Relaxed structures: Ag4In19Pb

A second Pb atom was put on In sites at different distances from the first, in Pb-doped AgIn5. All runs used one cell of 24 atoms, in which the atoms and the lattice relaxed.

Ag4In19Pb (Cm), relaxed in r2SCAN:
{"group": "Cm", "cell": {"a": 10.167, "b": 10.229, "c": 11.641, "beta": 90.21}, "sites": [["Ag", "4b", 0.2465, 0.2474, 0.2508], ["Ag", "4b", 0.2538, 0.2448, 0.7461], ["In", "2a", 0.1409, 0, 0.1374], ["In", "2a", 0.1433, 0.5, 0.364], ["In", "2a", 0.1558, 0.5, 0.6423], ["In", "2a", 0.1635, 0, 0.8568], ["In", "2a", 0.3391, 0.5, 0.1487], ["In", "2a", 0.3435, 0, 0.3582], ["In", "2a", 0.3559, 0, 0.6335], ["In", "4b", 0.0019, 0.1497, 0.6378], ["In", "4b", 0.0039, 0.3497, 0.8602], ["In", "4b", 0.2493, 0.2442, 0.0013], ["In", "4b", 0.2493, 0.2514, 0.4985], ["In", "4b", 0.4979, 0.3499, 0.3608], ["In", "4b", 0.4988, 0.1493, 0.1403], ["Pb", "2a", 0.3553, 0.5, 0.8676]]}

Ag4In19Pb (Cm), relaxed in PBEsol:
{"group": "Cm", "cell": {"a": 9.986, "b": 10.023, "c": 11.744, "beta": 90.23}, "sites": [["Ag", "4b", 0.2462, 0.246, 0.2543], ["Ag", "4b", 0.2533, 0.2476, 0.7486], ["In", "2a", 0.1432, 0, 0.3669], ["In", "2a", 0.156, 0, 0.6416], ["In", "2a", 0.1633, 0.5, 0.8531], ["In", "2a", 0.3353, 0, 0.1444], ["In", "2a", 0.342, 0.5, 0.3588], ["In", "2a", 0.3546, 0.5, 0.6353], ["In", "2a", 0.3601, 0, 0.8615], ["In", "4b", 0.0009, 0.1504, 0.8601], ["In", "4b", 0.0029, 0.3488, 0.6389], ["In", "4b", 0.2508, 0.2429, 0.998], ["In", "4b", 0.2513, 0.25, 0.5011], ["In", "4b", 0.4958, 0.3481, 0.1396], ["In", "4b", 0.4987, 0.1507, 0.3625], ["Pb", "2a", 0.1455, 0.5, 0.132]]}

Ag2In9Pb (Cm), close pair, relaxed in r2SCAN:
{"group": "Cm", "cell": {"a": 10.06, "b": 10.215, "c": 11.879, "beta": 90.07}, "sites": [["Ag", "4b", 0.2493, 0.25, 0.2528], ["Ag", "4b", 0.2507, 0.2501, 0.7397], ["In", "2a", 0.15, 0.5, 0.3619], ["In", "2a", 0.1507, 0.5, 0.6349], ["In", "2a", 0.1509, 0, 0.147], ["In", "2a", 0.3474, 0.5, 0.1476], ["In", "2a", 0.3487, 0, 0.3612], ["In", "2a", 0.3503, 0, 0.6339], ["In", "4b", 0.0003, 0.3474, 0.8586], ["In", "4b", 0.0005, 0.1488, 0.6357], ["In", "4b", 0.2498, 0.2502, 0.0053], ["In", "4b", 0.2501, 0.2501, 0.4967], ["In", "4b", 0.4995, 0.1488, 0.1413], ["In", "4b", 0.4997, 0.3503, 0.3618], ["Pb", "2a", 0.1599, 0, 0.8646], ["Pb", "2a", 0.3423, 0.5, 0.865]]}

Ag2In9Pb (Cm), close pair, relaxed in PBEsol:
{"group": "Cm", "cell": {"a": 9.946, "b": 10.036, "c": 11.891, "beta": 90.05}, "sites": [["Ag", "4b", 0.2492, 0.25, 0.2532], ["Ag", "4b", 0.2508, 0.2501, 0.7395], ["In", "2a", 0.1497, 0.5, 0.3621], ["In", "2a", 0.1507, 0, 0.1461], ["In", "2a", 0.1509, 0.5, 0.6352], ["In", "2a", 0.3473, 0.5, 0.1469], ["In", "2a", 0.3484, 0, 0.3613], ["In", "2a", 0.3506, 0, 0.6341], ["In", "4b", 0.0004, 0.3452, 0.859], ["In", "4b", 0.0005, 0.1498, 0.6355], ["In", "4b", 0.2498, 0.2502, 0.006], ["In", "4b", 0.2501, 0.2501, 0.4969], ["In", "4b", 0.4995, 0.1501, 0.1415], ["In", "4b", 0.4996, 0.3494, 0.362], ["Pb", "2a", 0.1603, 0, 0.8632], ["Pb", "2a", 0.3421, 0.5, 0.8638]]}

Ag2In9Pb (P1), middle pair, relaxed in r2SCAN:
24
Lattice="-7.1596 0.0002 0.0006 0.0003 -7.1693 0.0374 -0.0007 -0.0614 11.88" pbc="T T T"
Pb -4.688 -6.152 1.613
Pb -6.061 -2.571 1.59
In -1.131 -4.805 1.741
In -2.46 -1.217 1.719
Ag -3.491 -3.657 3.101
Ag -0.1 -0.074 3.079
In -6.04 -4.745 4.309
In -4.709 -1.163 4.286
In -2.57 -6.183 4.411
In -1.019 -2.597 4.387
In -0.013 -7.17 6.012
In -3.567 -3.584 5.996
In -4.639 -1.055 7.546
In -6.092 -4.643 7.57
In -1.076 -2.493 7.633
In -2.494 -6.075 7.656
Ag -0.035 -7.161 8.918
Ag -3.533 -3.577 8.903
In -5.996 -2.451 10.138
In -4.734 -6.039 10.159
In -0.971 -4.628 10.236
In -2.6 -1.046 10.21
In -3.455 -3.663 11.85
In -0.129 -0.08 11.829

Ag2In9Pb (P1), middle pair, relaxed in PBEsol:
24
Lattice="-7.0629 0.0002 0.0006 0.0003 -7.0698 0.0329 -0.0006 -0.0532 11.872" pbc="T T T"
Pb -4.633 -6.049 1.616
Pb -5.985 -2.523 1.588
In -1.136 -4.738 1.749
In -2.421 -1.195 1.722
Ag -3.478 -3.591 3.097
Ag -0.079 -0.056 3.077
In -5.965 -4.667 4.321
In -4.654 -1.139 4.292
In -2.534 -6.085 4.396
In -1.021 -2.543 4.365
In -0.023 -7.071 6.001
In -3.509 -3.535 5.987
In -4.58 -1.048 7.537
In -2.454 -5.992 7.646
In -5.991 -4.592 7.569
In -1.052 -2.466 7.618
Ag -0.019 -7.071 8.903
Ag -3.486 -3.537 8.89
In -5.902 -2.414 10.143
In -4.667 -5.96 10.168
In -0.96 -4.563 10.219
In -2.548 -1.038 10.186
In -3.403 -3.595 11.834
In -0.133 -0.06 11.815

Ag2In9Pb (C2/m), far pair, relaxed in r2SCAN:
{"group": "C2/m", "cell": {"a": 10.413, "b": 10.217, "c": 11.587, "beta": 95.52}, "sites": [["Ag", "8j", 0.231, 0.2493, 0.2549], ["In", "4e", 0.25, 0.25, 0], ["In", "4f", 0.25, 0.25, 0.5], ["In", "4i", 0.1326, 0.5, 0.3747], ["In", "4i", 0.1605, 0.5, 0.6502], ["In", "4i", 0.1922, 0, 0.8471], ["In", "8j", 0.01, 0.3495, 0.8602], ["In", "8j", 0.0115, 0.1515, 0.6384], ["Pb", "4i", 0.1172, 0, 0.1274]]}

Ag2In9Pb (C2/m), far pair, relaxed in PBEsol:
{"group": "C2/m", "cell": {"a": 10.002, "b": 10.074, "c": 11.779, "beta": 91.84}, "sites": [["Ag", "8j", 0.2338, 0.2503, 0.7551], ["In", "4e", 0.25, 0.25, 0], ["In", "4f", 0.25, 0.25, 0.5], ["In", "4i", 0.1318, 0, 0.8756], ["In", "4i", 0.1691, 0, 0.1487], ["In", "4i", 0.193, 0.5, 0.3489], ["In", "8j", 0.0102, 0.3506, 0.1383], ["In", "8j", 0.0106, 0.1509, 0.3585], ["Pb", "4i", 0.1192, 0.5, 0.6267]]}
